Trigonal LiInBr4 from first principles

This crystal was modelled from AgInBr4 (P3m1; itself made from CdBr2 by substitution) by replacing Ag by Li.

Structure relaxed by PBE+D3(BJ) in the program VASP. Relaxed separately: LDA (our DFT code).

Computing times, on virtual CPUs of a shared Intel Xeon (Granite Rapids) server
Method | k-points | One run
PBE+D3(BJ) (VASP) | 11×11×3 | not given
LDA (our DFT code) | 11×11×3 | 16 s on 1 CPU
r2SCAN+D4 (our DFT code) | 11×11×3 | 32 s on 1 CPU
One run is the wall time to compute the 6-atom cell from scratch, at fixed geometry with those k-points, plus any analysis of its bands, orbitals and charges, which differs between methods.

The formation energy's elemental references include the Br2 molecule.

Trigonal, P3m1 (No. 156), with a = 4.014 Å, c = 10.944 Å
Br 1b (1/3, 2/3, 0.7400), 1b (1/3, 2/3, 0.2288), 1c (2/3, 1/3, 0.9992), 1a (0, 0, 0.5245)
Li 1a (0, 0, 0.8793)
In 1c (2/3, 1/3, 0.3782)

Li has 6 Br at 2.66 to 2.77 Å; In has 6 Br at 2.82 to 2.84 Å.

Property | Method and value
Band gap (eV) | PBE+D3(BJ) gives 0.17, LDA gives 0.21
Formation energy (eV/atom) | PBE+D3(BJ) gives −0.999, LDA gives −1.082
Volume per atom (Å³) | PBE+D3(BJ) gives 25.45, LDA gives 23.83